Orthorhombic Ag2Na2Cl3Br from first principles

Ag2Na2Cl3Br was built from Ag2Cu2Cl3Br (Pmm2; itself made from AgCl by substitution) by replacing Cu by Na.

Structure relaxed by PBE in the program GPAW. Relaxed separately: the machine-learned potential MACE-MPA-0.

Computing times, on virtual CPUs of a shared server
Method | k-points | One run
PBE (GPAW) | 9×6×5 | 3.7 min on 2 CPUs
MACE-MPA-0 | n/a | under 1 s on 1 CPU
One run is the wall time to compute the 8-atom cell from scratch, at fixed geometry with those k-points, plus any analysis of its bands, orbitals and charges, which differs between methods.

The formation energy's elemental references include the Br2 molecule. In PBE, the valence edge lies off the points of symmetry and was only roughly located, which at times puts the hole mass 10% or more off.

Orthorhombic, Pmm2 (No. 25), with a = 4.071 Å, b = 5.788 Å, c = 7.995 Å
Cl 1b (0, 1/2, 0.491), 1c (1/2, 0, 0.747), 1c (1/2, 0, 0.265)
Na 1a (0, 0, 0.011), 1d (1/2, 1/2, 0.727)
Br 1b (0, 1/2, 0.002)
Ag 1d (1/2, 1/2, 0.253), 1a (0, 0, 0.505)

Na has 2 Br at 2.89 to 2.99 and 4 Cl at 2.78 to 2.93 Å.

Property | PBE | MACE-MPA-0
Band gap (eV) | 2.15 | n/a
Formation energy (eV/atom) | −1.106 | −1.173
Volume per atom (Å³) | 23.55 | 23.77
Harmonic-mean electron mass (m_e) | 0.338 | n/a
Harmonic-mean hole mass (m_e) | 1.98 | n/a

In PBE the gap is indirect; the valence edge is mainly Ag d and Cl p; the conduction edge is mainly Ag s and Cl s. Local-orbital RPBE in the program SIESTA has no result, as its relaxation didn't settle in 14 steps.

At 0 K, MACE-MPA-0 finds almost no stiffness against one strain.